Relaxed structures: Ga2SSe2

One point defect at a time was put into Ga2SSe2: S-on-Se antisite; S interstitial; Ga interstitial. The perfect cell has 50 atoms. Its lattice was held, and the atoms relaxed.

A neutral S-on-Se antisite in Ga2SSe2 (I41md), 50-atom cell, relaxed in r2SCAN:
50
Lattice="0 0 -11.2678 3.5031 10.5093 5.6339 10.5093 -3.5031 -5.6339" pbc="T T T"
S 10.511 -1.68 -14.571
Ga 8.877 -0.038 -14.111
Se 5.234 0.002 -11.677
Se 8.805 -0.04 -11.691
Se 1.789 0.019 -11.637
Ga 7.003 -1.674 -11.27
Ga 7.036 1.648 -11.286
S 3.483 3.424 -9.729
S 10.504 3.551 -9.702
Se 7.026 1.715 -8.865
Se 6.974 5.28 -8.861
Se 7 -1.716 -8.849
Ga 1.635 3.466 -8.479
Ga 5.33 3.475 -8.474
Ga 8.661 3.52 -8.445
Ga 12.349 3.539 -8.448
S 3.507 -0.015 -6.89
S 10.515 0.003 -6.883
S 3.485 7.029 -6.887
S 10.485 6.994 -6.89
Se 1.711 3.477 -6.059
Se 5.275 3.506 -6.054
Se 8.718 3.505 -6.025
Se 12.293 3.511 -6.029
Ga 3.483 5.167 -5.656
Ga 10.514 -1.823 -5.603
Ga 3.505 1.832 -5.641
Ga 10.509 1.848 -5.634
Ga 10.505 5.164 -5.619
Ga 3.502 8.866 -5.616
S 7.026 -0.071 -4.089
S 7.005 7.002 -4.073
S 0.007 0.023 -4.044
Se 3.534 1.785 -3.221
Se 10.511 1.778 -3.214
Se 3.483 5.243 -3.236
Se 10.517 5.227 -3.199
Se 3.51 8.828 -3.197
Ga 1.853 0.02 -2.792
Ga 5.183 -0.018 -2.828
Ga 5.157 7.02 -2.823
Ga 8.845 7.007 -2.81
Ga 12.173 7.023 -2.793
S 7.037 3.492 -1.272
Se 5.219 6.99 -0.404
Se 8.789 7.002 -0.391
Se 12.229 7.031 -0.37
Ga 7.01 5.332 -0.011
Ga 6.997 8.658 0.01
Se 6.998 8.725 2.43

A neutral S-on-Se antisite in Ga2SSe2 (I41md), 50-atom cell, relaxed in PBEsol:
50
Lattice="0 0 -11.2121 3.4783 10.4349 5.606 10.4349 -3.4783 -5.606" pbc="T T T"
S 10.436 -1.687 -14.489
Ga 8.812 -0.036 -14.041
Se 1.799 0.019 -11.567
Se 5.175 0.003 -11.607
Se 8.765 -0.041 -11.621
Ga 6.951 -1.665 -11.213
Ga 6.987 1.637 -11.23
S 3.457 3.393 -9.708
S 10.428 3.526 -9.678
Se 6.95 -1.681 -8.794
Se 6.977 1.681 -8.81
Se 6.921 5.264 -8.807
Ga 1.625 3.442 -8.437
Ga 5.289 3.448 -8.434
Ga 8.6 3.497 -8.402
Ga 12.26 3.516 -8.407
S 3.487 -0.017 -6.878
S 10.443 0.004 -6.874
S 10.408 6.943 -6.88
S 3.459 6.98 -6.877
Se 1.677 3.452 -6.017
Se 5.259 3.482 -6.015
Se 8.634 3.479 -5.982
Se 12.228 3.486 -5.987
Ga 10.44 -1.808 -5.576
Ga 3.481 1.816 -5.612
Ga 10.435 1.834 -5.605
Ga 3.458 5.132 -5.628
Ga 10.43 5.128 -5.59
Ga 3.477 8.802 -5.587
S 6.977 -0.07 -4.093
S 6.956 6.959 -4.076
S 0.007 0.023 -4.047
Se 3.51 1.795 -3.194
Se 10.436 1.788 -3.186
Se 3.458 5.185 -3.209
Se 10.442 5.168 -3.171
Se 3.485 8.789 -3.169
Ga 1.839 0.021 -2.776
Ga 5.148 -0.018 -2.814
Ga 5.121 6.972 -2.809
Ga 8.781 6.958 -2.795
Ga 12.088 6.973 -2.778
S 6.989 3.466 -1.292
Se 5.16 6.939 -0.391
Se 8.749 6.952 -0.376
Se 12.12 6.982 -0.356
Ga 6.961 5.292 -0.012
Ga 6.948 8.596 0.012
Se 6.949 8.641 2.431

A neutral S-on-Se antisite in Ga2SSe2 (I41md), 50-atom cell, relaxed in r2SCAN+rVV10:
50
Lattice="0 0 -11.1166 3.4826 10.4477 5.5583 10.4477 -3.4826 -5.5583" pbc="T T T"
S 10.45 -1.683 -14.359
Ga 8.823 -0.038 -13.924
Se 1.791 0.019 -11.461
Se 5.192 0.003 -11.499
Se 8.765 -0.043 -11.513
Ga 6.96 -1.667 -11.121
Ga 6.996 1.639 -11.137
S 3.463 3.405 -9.635
S 10.442 3.531 -9.608
Se 6.958 -1.694 -8.709
Se 6.987 1.693 -8.725
Se 6.932 5.261 -8.722
Ga 1.628 3.445 -8.368
Ga 5.298 3.454 -8.364
Ga 8.612 3.501 -8.334
Ga 12.275 3.521 -8.338
S 3.488 -0.016 -6.833
S 10.453 0.004 -6.829
S 3.465 6.989 -6.83
S 10.425 6.952 -6.834
Se 1.69 3.455 -5.957
Se 5.256 3.486 -5.953
Se 8.655 3.484 -5.923
Se 12.233 3.49 -5.927
Ga 3.486 1.819 -5.567
Ga 10.447 1.836 -5.561
Ga 3.462 5.138 -5.584
Ga 10.452 -1.811 -5.534
Ga 10.443 5.135 -5.545
Ga 3.481 8.813 -5.542
S 6.984 -0.068 -4.07
S 6.964 6.962 -4.054
S 0.006 0.022 -4.026
Se 3.513 1.787 -3.157
Se 10.449 1.778 -3.15
Se 3.461 5.202 -3.173
Se 10.455 5.184 -3.135
Se 3.49 8.791 -3.132
Ga 1.84 0.021 -2.757
Ga 5.154 -0.017 -2.792
Ga 5.127 6.98 -2.788
Ga 8.791 6.965 -2.774
Ga 12.102 6.98 -2.758
S 6.996 3.471 -1.292
Se 5.177 6.948 -0.379
Se 8.749 6.961 -0.364
Se 12.145 6.99 -0.344
Ga 6.969 5.299 -0.015
Ga 6.956 8.608 0.008
Se 6.957 8.663 2.419

A neutral S interstitial in Ga2SSe2 (I41md), 50-atom cell, relaxed in r2SCAN:
51
Lattice="0 0 -11.2678 3.5031 10.5093 5.6339 10.5093 -3.5031 -5.6339" pbc="T T T"
Se 10.511 -1.669 -14.494
Se 8.783 -0.054 -11.733
Se 1.787 0.103 -11.669
Se 5.234 0.045 -11.632
Ga 6.979 -1.646 -11.249
Ga 7.08 1.665 -11.242
S 10.669 3.785 -9.754
S 10.47 -3.386 -9.708
S 4.015 2.646 -9.695
Se 7.005 5.262 -8.86
Se 6.958 -1.678 -8.826
Se 7.463 1.647 -8.833
Ga 8.844 3.649 -8.51
Ga 5.689 3.254 -8.362
Ga 12.441 3.602 -8.422
Ga 1.318 3.842 -8.361
S 3.437 -0.001 -6.87
S 10.433 0.098 -6.882
S 3.568 7.098 -6.87
S 10.509 7.051 -6.897
Se 8.733 3.647 -6.099
Se 5.306 3.478 -5.985
Se 12.282 3.549 -5.998
Se 1.7 3.619 -5.984
Ga 3.462 1.876 -5.663
Ga 3.544 5.221 -5.663
Ga 10.512 -1.747 -5.639
Ga 10.437 1.928 -5.608
Ga 10.536 5.24 -5.615
Ga 3.533 8.927 -5.589
S 6.847 -0.192 -4.121
S 7.046 6.98 -4.074
Se 3.469 1.816 -3.232
Se 10.053 1.946 -3.199
Se 3.538 5.28 -3.232
Se 10.558 5.271 -3.192
Se 3.609 8.876 -3.166
Ga 8.672 -0.056 -2.876
Ga 5.075 -0.008 -2.788
Ga 1.794 0.061 -2.817
Ga 5.213 7.035 -2.817
Ga 8.854 7.017 -2.779
Ga 12.165 7.086 -2.779
S 7.085 3.496 -1.248
Se 5.22 6.993 -0.401
Se 8.78 7.028 -0.36
Se 12.239 7.075 -0.36
Ga 7.005 5.34 -0.005
Ga 6.977 8.679 0.045
S 2.992 4.452 1.574
Se 6.901 8.73 2.467

A neutral S interstitial in Ga2SSe2 (I41md), 50-atom cell, relaxed in PBEsol:
51
Lattice="0 0 -11.2121 3.4783 10.4349 5.606 10.4349 -3.4783 -5.606" pbc="T T T"
Se 10.452 -1.676 -14.413
Se 8.744 -0.061 -11.667
Se 1.796 0.111 -11.605
Se 5.175 0.056 -11.554
Ga 6.926 -1.636 -11.187
Ga 7.036 1.656 -11.183
S 10.389 -3.337 -9.686
S 3.98 2.613 -9.664
S 10.605 3.82 -9.721
Se 6.9 -1.642 -8.765
Se 7.44 1.612 -8.78
Se 6.941 5.244 -8.807
Ga 8.788 3.641 -8.47
Ga 12.36 3.587 -8.374
Ga 5.655 3.215 -8.322
Ga 1.303 3.831 -8.321
S 3.391 -0.002 -6.864
S 10.324 0.098 -6.873
S 3.563 7.048 -6.864
S 10.434 7.001 -6.882
Se 8.648 3.628 -6.061
Se 5.29 3.446 -5.942
Se 12.218 3.512 -5.948
Se 1.666 3.6 -5.941
Ga 10.432 -1.732 -5.613
Ga 3.431 1.862 -5.641
Ga 10.357 1.912 -5.577
Ga 3.526 5.184 -5.641
Ga 10.465 5.203 -5.581
Ga 3.514 8.861 -5.561
S 6.787 -0.255 -4.115
S 7.003 6.911 -4.081
Se 3.448 1.824 -3.211
Se 9.952 1.956 -3.174
Se 3.51 5.223 -3.21
Se 10.491 5.211 -3.159
Se 3.601 8.837 -3.138
Ga 8.604 -0.073 -2.864
Ga 5.032 -0.019 -2.769
Ga 1.774 0.068 -2.808
Ga 5.184 6.979 -2.808
Ga 8.792 6.96 -2.76
Ga 12.079 7.044 -2.76
S 7.071 3.47 -1.267
Se 5.162 6.934 -0.394
Se 8.739 6.985 -0.341
Se 12.131 7.019 -0.341
Ga 6.962 5.3 -0.007
Ga 6.921 8.62 0.045
S 2.978 4.435 1.55
Se 6.833 8.644 2.468

A neutral S interstitial in Ga2SSe2 (I41md), 50-atom cell, relaxed in r2SCAN+rVV10:
51
Lattice="0 0 -11.1166 3.4826 10.4477 5.5583 10.4477 -3.4826 -5.5583" pbc="T T T"
Se 10.477 -1.661 -14.284
Se 8.745 -0.062 -11.559
Se 5.195 0.041 -11.456
Se 1.791 0.097 -11.494
Ga 6.938 -1.643 -11.1
Ga 7.039 1.652 -11.094
S 10.604 3.771 -9.663
S 10.409 -3.368 -9.614
S 3.971 2.61 -9.578
Se 6.91 -1.657 -8.686
Se 7.434 1.624 -8.696
Se 6.936 5.233 -8.725
Ga 8.788 3.641 -8.403
Ga 12.363 3.582 -8.314
Ga 5.648 3.211 -8.245
Ga 1.318 3.845 -8.245
S 3.422 -0.004 -6.81
S 10.389 0.103 -6.828
S 10.448 7.01 -6.844
S 3.544 7.059 -6.81
Se 8.668 3.635 -6.001
Se 5.287 3.449 -5.877
Se 12.218 3.531 -5.898
Se 1.679 3.606 -5.878
Ga 10.465 -1.73 -5.57
Ga 3.435 1.864 -5.59
Ga 3.531 5.192 -5.59
Ga 10.374 1.921 -5.536
Ga 10.476 5.215 -5.542
Ga 3.507 8.877 -5.513
S 6.81 -0.199 -4.104
S 7.004 6.941 -4.055
Se 3.447 1.814 -3.168
Se 3.519 5.241 -3.168
Se 9.979 1.949 -3.137
Se 10.504 5.23 -3.128
Se 3.583 8.841 -3.1
Ga 8.626 -0.068 -2.845
Ga 5.05 -0.009 -2.756
Ga 1.784 0.053 -2.784
Ga 5.182 7.002 -2.784
Ga 8.799 6.968 -2.741
Ga 12.097 7.052 -2.741
S 7.024 3.47 -1.27
Se 5.174 6.958 -0.377
Se 8.736 6.973 -0.331
Se 12.159 7.047 -0.331
Ga 6.949 5.302 -0.012
Ga 6.941 8.625 0.045
S 2.995 4.445 1.538
Se 6.865 8.662 2.458

A neutral Ga interstitial in Ga2SSe2 (I41md), 50-atom cell, relaxed in r2SCAN:
51
Lattice="0 0 -11.2678 3.5031 10.5093 5.6339 10.5093 -3.5031 -5.6339" pbc="T T T"
Se 10.537 -1.788 -14.497
Ga 8.846 0.002 -14.104
Se 5.219 -0.022 -11.68
Se 8.796 -0.005 -11.68
Se 1.804 0.073 -11.645
Ga 7.016 -1.666 -11.283
Ga 6.999 1.643 -11.301
S 10.49 3.44 -9.818
S 3.517 3.806 -9.67
Se 7.046 -1.725 -8.863
Se 6.981 1.694 -8.885
Se 7.033 5.288 -8.863
Ga 12.34 3.471 -8.565
Ga 1.642 3.534 -8.463
Ga 8.678 3.47 -8.51
Ga 5.38 3.509 -8.446
S 3.403 -0.042 -6.904
S 10.418 -0.006 -6.914
S 10.531 7.006 -6.914
S 3.929 6.994 -6.652
Se 8.708 3.508 -6.079
Se 12.234 3.482 -6.14
Se 5.31 3.385 -6.023
Se 1.72 3.525 -6.043
Ga 3.456 1.797 -5.653
Ga 10.457 1.832 -5.656
Ga 10.481 5.167 -5.662
Ga 10.47 -1.833 -5.641
Ga 3.581 5.058 -5.554
Ga 3.568 8.92 -5.541
S 6.999 -0.005 -4.091
S 7.016 7.044 -4.131
Se 3.451 1.765 -3.242
Se 10.515 1.814 -3.242
Se 3.518 5.17 -3.168
Se 10.481 5.187 -3.243
Se 3.483 8.809 -3.156
Ga 5.168 7.004 -2.865
Ga 1.855 -0.05 -2.795
Ga 5.151 -0.025 -2.838
Ga 8.839 7.017 -2.849
Ga 12.134 6.952 -2.806
S 7.004 3.492 -1.283
Se 5.226 6.968 -0.419
Se 8.78 7.012 -0.42
Se 12.22 6.957 -0.385
Ga 7.028 5.32 -0.011
Ga 6.987 8.646 0.015
S 3.494 10.167 1.617
Ga 3.384 7.006 1.932
Se 6.988 8.671 2.429

A neutral Ga interstitial in Ga2SSe2 (I41md), 50-atom cell, relaxed in PBEsol:
51
Lattice="0 0 -11.2121 3.4783 10.4349 5.606 10.4349 -3.4783 -5.606" pbc="T T T"
Se 10.47 -1.793 -14.412
Ga 8.785 0.005 -14.033
Se 5.165 -0.028 -11.614
Se 8.761 0.007 -11.611
Se 1.82 0.092 -11.568
Ga 6.946 1.638 -11.255
Ga 6.981 -1.654 -11.231
S 10.415 3.381 -9.808
S 3.496 3.862 -9.628
Se 7.021 -1.694 -8.812
Se 6.921 1.66 -8.84
Se 7.003 5.276 -8.807
Ga 8.62 3.434 -8.479
Ga 12.25 3.434 -8.536
Ga 1.63 3.525 -8.424
Ga 5.347 3.499 -8.402
S 3.322 -0.044 -6.892
S 10.278 -0.015 -6.904
S 10.485 6.959 -6.911
S 4.01 6.945 -6.641
Se 12.165 3.438 -6.11
Se 5.303 3.332 -5.981
Se 1.691 3.533 -6.004
Se 8.622 3.495 -6.05
Ga 10.377 -1.827 -5.614
Ga 3.413 1.787 -5.632
Ga 10.365 1.813 -5.635
Ga 10.417 5.131 -5.644
Ga 3.59 5.025 -5.534
Ga 3.569 8.85 -5.515
S 6.952 0.015 -4.096
S 6.956 7.028 -4.124
Se 3.415 1.77 -3.219
Se 10.433 1.831 -3.223
Se 10.391 5.124 -3.224
Se 3.505 5.114 -3.142
Se 3.443 8.765 -3.125
Ga 1.847 -0.069 -2.771
Ga 5.117 -0.016 -2.827
Ga 12.048 6.88 -2.787
Ga 5.128 6.965 -2.827
Ga 8.776 6.981 -2.839
S 6.949 3.476 -1.307
Se 5.152 6.918 -0.376
Se 12.112 6.875 -0.366
Se 8.734 6.974 -0.412
Ga 6.976 5.287 -0.011
Ga 6.925 8.589 0.02
S 3.474 10 1.613
Ga 3.297 6.943 1.951
Se 6.961 8.583 2.434

A neutral Ga interstitial in Ga2SSe2 (I41md), 50-atom cell, relaxed in r2SCAN+rVV10:
51
Lattice="0 0 -11.1166 3.4826 10.4477 5.5583 10.4477 -3.4826 -5.5583" pbc="T T T"
Se 10.472 -1.789 -14.28
Ga 8.79 -0.004 -13.917
Se 5.177 -0.028 -11.505
Se 8.761 -0.001 -11.504
Se 1.817 0.102 -11.461
Ga 6.955 1.637 -11.164
Ga 6.982 -1.657 -11.132
S 10.428 3.421 -9.738
S 3.495 3.779 -9.574
Se 6.941 1.674 -8.754
Se 7.011 -1.704 -8.718
Se 6.988 5.267 -8.725
Ga 12.264 3.448 -8.473
Ga 1.629 3.514 -8.355
Ga 8.629 3.452 -8.407
Ga 5.346 3.484 -8.335
S 3.36 -0.046 -6.853
S 10.32 -0.012 -6.864
S 10.485 6.97 -6.861
S 4.018 6.952 -6.55
Se 12.16 3.449 -6.063
Se 8.635 3.502 -5.984
Se 5.3 3.335 -5.923
Se 1.7 3.524 -5.944
Ga 10.393 -1.822 -5.571
Ga 3.423 1.782 -5.589
Ga 10.374 1.818 -5.594
Ga 10.422 5.14 -5.598
Ga 3.587 5.019 -5.473
Ga 3.575 8.874 -5.458
S 6.959 -0.012 -4.076
S 6.977 6.998 -4.105
Se 3.439 1.765 -3.183
Se 10.441 1.811 -3.187
Se 10.427 5.147 -3.185
Se 3.494 5.129 -3.092
Se 3.454 8.766 -3.079
Ga 1.846 -0.041 -2.752
Ga 5.124 -0.027 -2.806
Ga 12.07 6.913 -2.769
Ga 5.138 6.963 -2.82
Ga 8.79 6.977 -2.813
S 6.955 3.476 -1.311
Se 5.171 6.929 -0.383
Se 12.139 6.893 -0.358
Se 8.739 6.975 -0.394
Ga 6.98 5.29 -0.019
Ga 6.937 8.597 0.012
S 3.481 10.133 1.561
Ga 3.31 6.956 1.949
Se 6.949 8.613 2.422
